PbZrF6 (Fm-3m)

PbZrF6 was built from SrZrF6 (Fm-3m) by replacing Sr by Pb.

Method
We optimised the atoms and lattice with plane-wave HSE06 in VASP, keeping the symmetry. We then ran G0W0@r2SCAN (VASP) on the result. For comparison we relaxed it with r2SCAN (VASP).

Computing times, on virtual CPUs of a shared Intel Xeon server
Method | k-points | One run
HSE06 (VASP) | 4×4×4 | 9 min on 16 CPUs
r2SCAN (VASP) | 5×5×5 | 4.6 min on 1 CPU
TASK (VASP) | 5×5×5 | 3.4 min on 1 CPU
DD-RSH-CAM (VASP) | 3×3×3 | 6.3 min on 4 CPUs
G0W0@r2SCAN (VASP) | 3×3×3 | 7.9 min on 16 CPUs
evGW0@r2SCAN (VASP) | 2×2×2 | 6.9 min on 16 CPUs
G0W0+BSE (VASP) | 4×4×4 | 7.8 min on 16 CPUs
One run is the wall time to compute the 8-atom cell from scratch, at fixed geometry with those k-points, plus any analysis of its bands, orbitals and charges, which differs between methods. One run of DD-RSH-CAM (VASP) leaves out the run for its permittivity. Semilocal runs correct the energies, forces and stresses of HSE06 (VASP) for a coarse k-mesh, and a single run's time leaves them out. The time of a method with +BSE in its name includes its semilocal bands and screening, but not the run whose gap it borrows.

The G0W0@r2SCAN k-mesh misses a band edge, which was reached by a step of 0.26 eV along the r2SCAN bands. Spin-orbit coupling is left out of the properties listed below, though the crystal holds Pb.

Structure
{"space_group": "Fm-3m (No. 225)", "abc_angstrom": [8.961, 8.961, 8.961], "angles": [90, 90, 90], "sites": [["F", "24e", 0, 0, 0.2752], ["Pb", "4a", 0, 0, 0], ["Zr", "4b", 0, 0, 0.5]]}

Properties
Property | Method and value
Band gap (eV) | HSE06 gives 7.00, G0W0@r2SCAN gives 9.30, r2SCAN gives 5.93
Formation energy (eV/atom) | HSE06 gives −3.405, r2SCAN gives −3.483
Volume per atom (Å³) | HSE06 gives 22.48, r2SCAN gives 22.35
Harmonic-mean electron mass (m_e) | r2SCAN gives 1.286

In HSE06 the gap is direct; the valence edge is mainly F p and Pb s; the conduction edge is mainly Zr d and Pb p. The self-consistent evGW0@r2SCAN in the program VASP gives a band gap of 9.64 eV. TASK in the program VASP disagrees on the harmonic-mean electron mass, giving 2.694 m_e. TASK in the program GPAW has no result, as it didn't converge within the allowed steps. TASK in the program GPAW has no result, as it didn't converge within the allowed steps. Excitons were added by the Bethe-Salpeter equation (G0W0+BSE, in VASP), on PBEsol bands moved rigidly to the gap of G0W0@r2SCAN. In tests, such excitons' binding energies lay up to 35% above those of published calculations. The ions are held still. In a polar crystal their screening weakens the real binding, at times severalfold if it is well under 1 eV. The equation's k-mesh and limited bands can put its refractive index 5% off, or 10% near the absorption edge. Too narrow a borrowed gap puts the excitons too low by as much, and an index too high. In G0W0+BSE, the lowest direct exciton's binding energy is 1.69 eV, the lowest bright exciton's energy is 7.74 eV and the mean refractive index at 589 nm is 1.51. The binding energy counts from the smallest direct gap, and that exciton is dark or weak.

Stability
At 0 K, PBEsol in the program Quantum ESPRESSO finds no imaginary vibration at the zone centre, though r2SCAN finds a vibration that is very soft or unstable.